Relaxed structures: Ca2MgZn4Al3

One point defect at a time was put into Ca2MgZn4Al3: Ca-on-Al antisite (5-fold site); Zn-on-Al antisite (5-fold site). The perfect cell has 30 atoms. Its lattice was held, and the atoms relaxed.

Ca2MgZn4Al3 (P-4m2), relaxed in r2SCAN:
{"group": "P-4m2", "cell": {"a": 4.233, "c": 11.181}, "sites": [["Al", "1b", 0.5, 0.5, 0], ["Al", "2g", 0, 0.5, 0.3689], ["Ca", "2g", 0, 0.5, 0.7407], ["Mg", "1a", 0, 0, 0], ["Zn", "1c", 0.5, 0.5, 0.5], ["Zn", "1d", 0, 0, 0.5], ["Zn", "2g", 0, 0.5, 0.1451]]}

Ca2MgZn4Al3 (P-4m2), relaxed in PBEsol:
{"group": "P-4m2", "cell": {"a": 4.196, "c": 11.163}, "sites": [["Al", "1b", 0.5, 0.5, 0], ["Al", "2g", 0, 0.5, 0.3685], ["Ca", "2g", 0, 0.5, 0.7401], ["Mg", "1a", 0, 0, 0], ["Zn", "1c", 0.5, 0.5, 0.5], ["Zn", "1d", 0, 0, 0.5], ["Zn", "2g", 0, 0.5, 0.1459]]}

Ca2MgZn4Al3 (P-4m2), relaxed in r2SCAN+D3(BJ)-ATM:
{"group": "P-4m2", "cell": {"a": 4.209, "c": 11.131}, "sites": [["Al", "1b", 0.5, 0.5, 0], ["Al", "2g", 0, 0.5, 0.3688], ["Ca", "2g", 0, 0.5, 0.7409], ["Mg", "1a", 0, 0, 0], ["Zn", "1c", 0.5, 0.5, 0.5], ["Zn", "1d", 0, 0, 0.5], ["Zn", "2g", 0, 0.5, 0.1452]]}

A neutral Ca-on-Al antisite (5-fold site) in Ca2MgZn4Al3 (P-4m2), 30-atom cell, relaxed in r2SCAN:
30
Lattice="-4.233 -4.233 0 -4.233 8.4659 0 0 0 -11.1813" pbc="T T T"
Mg -4.233 0 -11.14
Al -6.351 2.128 -11.119
Al -2.116 2.116 -11.133
Mg -4.243 4.27 -11.13
Al -6.348 6.338 -11.119
Mg -4.223 8.428 -11.13
Zn -6.356 0.015 -9.577
Zn -2.11 -0.015 -9.577
Zn -6.349 4.233 -9.499
Ca -4.265 -2.097 -8.453
Ca -4.201 2.097 -8.453
Ca -4.233 6.349 -8.305
Al -6.306 -0.03 -7.111
Al -2.159 0.03 -7.111
Al -6.349 4.233 -6.964
Zn -4.345 -3.787 -5.818
Zn -2.559 -2.009 -5.802
Zn -5.907 2.009 -5.802
Zn -4.121 3.787 -5.818
Zn -4.233 0 -5.522
Zn -2.116 2.116 -5.517
Ca -4.233 6.349 -4.579
Al -4.232 -2.11 -3.943
Al -4.234 2.11 -3.943
Ca -6.303 -0.046 -2.727
Ca -2.163 0.046 -2.727
Ca -6.349 4.233 -2.651
Zn -4.233 6.349 -1.599
Zn -4.23 -2.137 -1.496
Zn -4.236 2.137 -1.496

A neutral Ca-on-Al antisite (5-fold site) in Ca2MgZn4Al3 (P-4m2), 30-atom cell, relaxed in PBEsol:
30
Lattice="-4.1962 -4.1962 0 -4.1967 8.3929 0 0 0 -11.1632" pbc="T T T"
Mg -4.196 0 -11.128
Al -6.296 2.112 -11.103
Al -2.098 2.098 -11.119
Mg -4.208 4.236 -11.111
Al -6.293 6.281 -11.103
Mg -4.185 8.353 -11.111
Zn -6.3 0.016 -9.561
Zn -2.092 -0.016 -9.561
Zn -6.295 4.197 -9.474
Ca -4.221 -2.086 -8.437
Ca -4.172 2.086 -8.437
Ca -4.197 6.295 -8.271
Al -6.229 -0.051 -7.116
Al -2.163 0.052 -7.116
Al -6.295 4.197 -6.963
Zn -4.314 -3.771 -5.809
Zn -2.521 -1.985 -5.796
Zn -5.871 1.986 -5.796
Zn -4.079 3.772 -5.809
Zn -4.196 0 -5.495
Zn -2.098 2.098 -5.494
Ca -4.197 6.295 -4.539
Al -4.189 -2.099 -3.934
Al -4.203 2.099 -3.934
Ca -6.248 -0.047 -2.73
Ca -2.145 0.048 -2.73
Ca -6.295 4.197 -2.652
Zn -4.197 6.295 -1.608
Zn -4.19 -2.123 -1.501
Zn -4.202 2.123 -1.501

A neutral Ca-on-Al antisite (5-fold site) in Ca2MgZn4Al3 (P-4m2), 30-atom cell, relaxed in r2SCAN+D3(BJ)-ATM:
30
Lattice="-4.2087 -4.2087 0 -4.2087 8.4174 0 0 0 -11.1312" pbc="T T T"
Mg -4.209 0 -11.092
Al -6.315 2.116 -11.07
Al -2.104 2.104 -11.084
Mg -4.219 4.246 -11.081
Al -6.311 6.301 -11.07
Mg -4.198 8.38 -11.081
Zn -6.319 0.015 -9.535
Zn -2.098 -0.015 -9.535
Zn -6.313 4.209 -9.457
Ca -4.239 -2.085 -8.416
Ca -4.178 2.085 -8.416
Ca -4.209 6.313 -8.266
Al -6.267 -0.032 -7.084
Al -2.15 0.032 -7.084
Al -6.313 4.209 -6.937
Zn -4.321 -3.773 -5.789
Zn -2.537 -1.997 -5.774
Zn -5.88 1.997 -5.774
Zn -4.097 3.773 -5.789
Zn -4.209 0 -5.496
Zn -2.104 2.104 -5.491
Ca -4.209 6.313 -4.546
Al -4.207 -2.1 -3.924
Al -4.21 2.1 -3.924
Ca -6.268 -0.043 -2.715
Ca -2.149 0.043 -2.715
Ca -6.313 4.209 -2.646
Zn -4.209 6.313 -1.591
Zn -4.205 -2.125 -1.49
Zn -4.213 2.125 -1.49

A neutral Zn-on-Al antisite (5-fold site) in Ca2MgZn4Al3 (P-4m2), 30-atom cell, relaxed in r2SCAN:
30
Lattice="-4.233 -4.233 0 -4.233 8.4659 0 0 0 -11.1813" pbc="T T T"
Al -2.124 -2.117 -11.176
Al -6.342 2.117 -11.176
Zn -6.348 0.004 -9.558
Zn -2.118 -0.004 -9.558
Zn -6.349 4.233 -9.548
Ca -4.244 -2.109 -8.28
Ca -4.222 2.109 -8.28
Ca -4.233 6.349 -8.298
Al -2.109 -0.009 -7.052
Al -2.124 4.242 -7.052
Al -6.349 4.233 -7.035
Zn -4.233 0 -5.598
Zn -6.405 2.112 -5.576
Zn -2.116 2.116 -5.597
Zn -4.228 4.292 -5.576
Zn -6.294 6.354 -5.576
Zn -4.238 8.407 -5.576
Al -4.218 -2.132 -4.15
Al -4.248 2.132 -4.15
Zn -4.233 6.349 -4.07
Ca -2.109 -0.009 -2.92
Ca -6.349 4.233 -2.907
Ca -2.123 4.242 -2.92
Zn -4.232 -2.118 -1.64
Zn -4.234 2.118 -1.64
Zn -4.233 6.349 -1.615
Mg -4.232 -4.226 0.001
Mg -4.233 0 -0.01
Al -2.116 2.116 -0.006
Mg -4.234 4.226 0.001

A neutral Zn-on-Al antisite (5-fold site) in Ca2MgZn4Al3 (P-4m2), 30-atom cell, relaxed in PBEsol:
30
Lattice="-4.1962 -4.1962 0 -4.1967 8.3929 0 0 0 -11.1632" pbc="T T T"
Mg -4.195 -4.19 -11.162
Al -2.104 -2.099 -11.158
Al -6.288 2.099 -11.158
Mg -4.198 4.19 -11.162
Zn -6.292 0.002 -9.534
Zn -2.101 -0.002 -9.534
Zn -6.295 4.197 -9.521
Ca -4.205 -2.091 -8.259
Ca -4.187 2.092 -8.259
Ca -4.197 6.295 -8.278
Al -2.091 -0.008 -7.047
Al -6.295 4.197 -7.028
Al -2.105 4.205 -7.047
Zn -4.196 0 -5.589
Zn -6.362 2.093 -5.563
Zn -2.098 2.098 -5.588
Zn -4.191 4.266 -5.562
Zn -6.227 6.3 -5.563
Zn -4.202 8.323 -5.562
Al -4.179 -2.116 -4.144
Al -4.214 2.116 -4.144
Zn -4.197 6.295 -4.048
Ca -2.091 -0.008 -2.923
Ca -6.295 4.197 -2.91
Ca -2.106 4.204 -2.923
Zn -4.194 -2.1 -1.65
Zn -4.198 2.1 -1.65
Zn -4.197 6.295 -1.622
Mg -4.196 0 -0.013
Al -2.098 2.098 -0.009

A neutral Zn-on-Al antisite (5-fold site) in Ca2MgZn4Al3 (P-4m2), 30-atom cell, relaxed in r2SCAN+D3(BJ)-ATM:
30
Lattice="-4.2087 -4.2087 0 -4.2087 8.4174 0 0 0 -11.1312" pbc="T T T"
Al -2.111 -2.104 -11.126
Al -6.306 2.104 -11.126
Zn -6.311 0.003 -9.515
Zn -2.106 -0.003 -9.515
Zn -6.313 4.209 -9.504
Ca -4.209 6.313 -8.265
Ca -4.219 -2.097 -8.249
Ca -4.199 2.097 -8.249
Al -2.097 -0.009 -7.026
Al -6.313 4.209 -7.008
Al -2.112 4.218 -7.026
Zn -4.209 0 -5.572
Zn -6.366 2.099 -5.551
Zn -2.104 2.104 -5.571
Zn -6.26 6.318 -5.551
Zn -4.204 4.265 -5.55
Zn -4.214 8.361 -5.55
Al -4.195 -2.118 -4.126
Al -4.222 2.118 -4.126
Zn -4.209 6.313 -4.05
Ca -2.097 -0.009 -2.899
Ca -6.313 4.209 -2.891
Ca -2.112 4.218 -2.899
Zn -4.207 -2.106 -1.633
Zn -4.21 2.106 -1.633
Zn -4.209 6.313 -1.61
Mg -4.207 -4.203 0
Mg -4.209 0 -0.011
Al -2.104 2.104 -0.006
Mg -4.21 4.203 0
